Relaxed structures: CdAs2

In CdAs2, one As atom in 16 was replaced by Si, S or Se. All runs used one cell of 24 atoms, in which the atoms and the lattice relaxed.

Si substituting for As in CdAs2 (I4122), 1 in 16, relaxed in r2SCAN:
24
Lattice="0 -7.9629 4.7074 0 7.9464 4.6793 -8.1542 0.0083 -4.6934" pbc="T T T"
Cd -8.153 0.002 -4.682
As -6.132 0.467 -2.946
As -7.636 1.989 -1.753
Cd -4.1 -0.011 -1.197
As -6.132 -4.438 -0.567
As -6.106 3.52 -0.616
Cd -8.136 -0.001 0.031
As -3.57 -2.001 0.602
As -4.631 1.988 0.583
Cd -8.136 3.976 1.135
Cd -8.153 -3.973 1.169
As -2.05 -0.486 1.75
As -6.106 0.455 1.783
Cd -3.919 -4.191 2.315
Cd -4.1 3.987 2.364
As -0.543 -1.994 2.937
As -7.636 1.987 2.92
Cd -3.919 0.203 3.559
As -2.05 -3.501 4.123
As -2.048 4.439 4.097
As -3.57 -1.987 5.272
Si -4.738 1.979 5.277
As -2.048 -0.481 6.456
As -0.547 -2.002 7.63

Si substituting for As in CdAs2 (I4122), 1 in 16, relaxed in PBEsol:
24
Lattice="0 -7.835 4.654 0 7.831 4.6468 -8.0656 0.002 -4.6504" pbc="T T T"
As -6.069 0.421 -2.916
As -7.567 1.957 -1.728
Cd -4.061 -0.02 -1.187
As -6.069 -4.336 -0.57
As -6.031 3.504 -0.613
Cd -8.042 -0.008 0.043
Cd 0 -0.005 0.01
As -3.564 -1.974 0.607
As -4.554 1.958 0.58
Cd -8.042 3.924 1.118
As -2.026 -0.447 1.727
As -6.031 0.412 1.774
Cd -3.861 -4.146 2.296
Cd -4.061 3.936 2.347
As -0.511 -1.96 2.907
As -7.567 1.959 2.889
Cd -3.861 0.227 3.519
As -2.026 -3.472 4.088
As -2.038 4.34 4.073
As -3.564 -1.945 5.207
Si -4.67 1.956 5.231
Cd 0 -3.914 5.805
As -2.038 -0.428 6.388
As -0.533 -1.962 7.558

S substituting for As in CdAs2 (I4122), 1 in 16, relaxed in r2SCAN:
24
Lattice="0 -7.9342 4.7758 0 7.9561 4.8135 -8.0585 -0.0109 -4.7947" pbc="T T T"
As -6.04 0.502 -3.001
As -7.539 1.995 -1.802
Cd -3.952 0.064 -1.228
As -6.04 -4.483 -0.604
As -6.04 3.485 -0.581
Cd -8.033 -0.023 -0.012
Cd -0.016 -0.013 0.011
As -3.498 -1.981 0.555
As -4.518 1.988 0.604
Cd -8.033 3.998 1.22
As -2.018 -0.469 1.795
As -6.04 0.49 1.789
Cd -4.121 -3.818 2.417
Cd -3.952 3.912 2.436
As -0.51 -1.979 2.992
As -7.539 1.981 3.01
Cd -4.121 -0.141 3.567
As -2.018 -3.49 4.189
As -1.985 4.448 4.219
As -3.498 -1.978 5.429
S -4.698 1.999 5.399
Cd -0.016 -3.946 5.973
As -1.985 -0.451 6.578
As -0.492 -1.969 7.787

S substituting for As in CdAs2 (I4122), 1 in 16, relaxed in PBEsol:
24
Lattice="0 -7.8211 4.7441 0 7.8305 4.7614 -7.9505 -0.0047 -4.7527" pbc="T T T"
As -5.96 0.466 -2.972
As -7.468 1.972 -1.785
Cd -3.895 0.066 -1.224
As -5.96 -4.383 -0.597
As -5.956 3.469 -0.577
Cd -7.92 -0.021 -0.015
Cd -0.02 -0.008 0.022
As -3.477 -1.946 0.547
As -4.43 1.957 0.596
Cd -7.92 3.935 1.207
As -2.002 -0.424 1.79
As -5.956 0.445 1.77
Cd -4.069 -3.785 2.374
Cd -3.895 3.848 2.417
As -0.489 -1.954 2.968
As -7.468 1.942 2.977
Cd -4.069 -0.122 3.562
As -2.002 -3.483 4.147
As -1.947 4.353 4.176
S -4.614 1.962 5.349
As -3.477 -1.961 5.39
Cd -0.02 -3.899 5.915
As -1.947 -0.43 6.522
As -0.443 -1.949 7.721

Se substituting for As in CdAs2 (I4122), 1 in 16, relaxed in r2SCAN:
24
Lattice="0 -8.0147 4.7835 0 8.0361 4.8206 -8.0092 -0.0107 -4.802" pbc="T T T"
As -6.028 0.469 -2.965
As -7.513 2.008 -1.805
Cd -3.942 0.044 -1.202
As -6.028 -4.49 -0.646
As -6.012 3.497 -0.578
Cd -7.999 -0.019 -0.015
As -3.487 -2.001 0.564
As -4.479 2.008 0.605
Cd -7.999 4.034 1.224
As -1.994 -0.494 1.794
As -6.012 0.519 1.788
Cd -3.942 3.971 2.412
Cd -4.098 -3.819 2.452
As -0.481 -2 2.997
As -7.513 2.008 3.014
Cd -4.098 -0.18 3.541
As -1.994 -3.505 4.199
As -1.981 4.51 4.219
Cd -0.008 8.024 4.816
As -3.487 -1.998 5.429
Se -4.545 2.018 5.407
Cd -0.008 -3.987 5.998
As -1.981 -0.473 6.595
As -0.48 -1.989 7.799

Se substituting for As in CdAs2 (I4122), 1 in 16, relaxed in PBEsol:
24
Lattice="0 -7.9076 4.7488 0 7.9218 4.774 -7.8932 -0.0071 -4.7614" pbc="T T T"
As -5.943 0.435 -2.936
As -7.438 1.985 -1.788
Cd -3.879 0.05 -1.198
As -5.943 -4.398 -0.641
As -5.926 3.478 -0.571
Cd -7.881 -0.016 -0.02
Cd -0.007 -0.011 0.001
As -3.464 -1.968 0.555
As -4.384 1.98 0.598
Cd -7.881 3.975 1.217
As -1.971 -0.453 1.785
As -5.926 0.481 1.768
Cd -4.046 -3.776 2.416
Cd -3.879 3.909 2.395
As -0.451 -1.974 2.973
As -7.438 1.974 2.985
Cd -4.046 -0.173 3.529
As -1.971 -3.496 4.16
As -1.944 4.423 4.18
As -3.464 -1.981 5.39
Se -4.453 1.987 5.36
Cd -0.007 -3.938 5.944
As -1.944 -0.45 6.539
As -0.431 -1.967 7.734
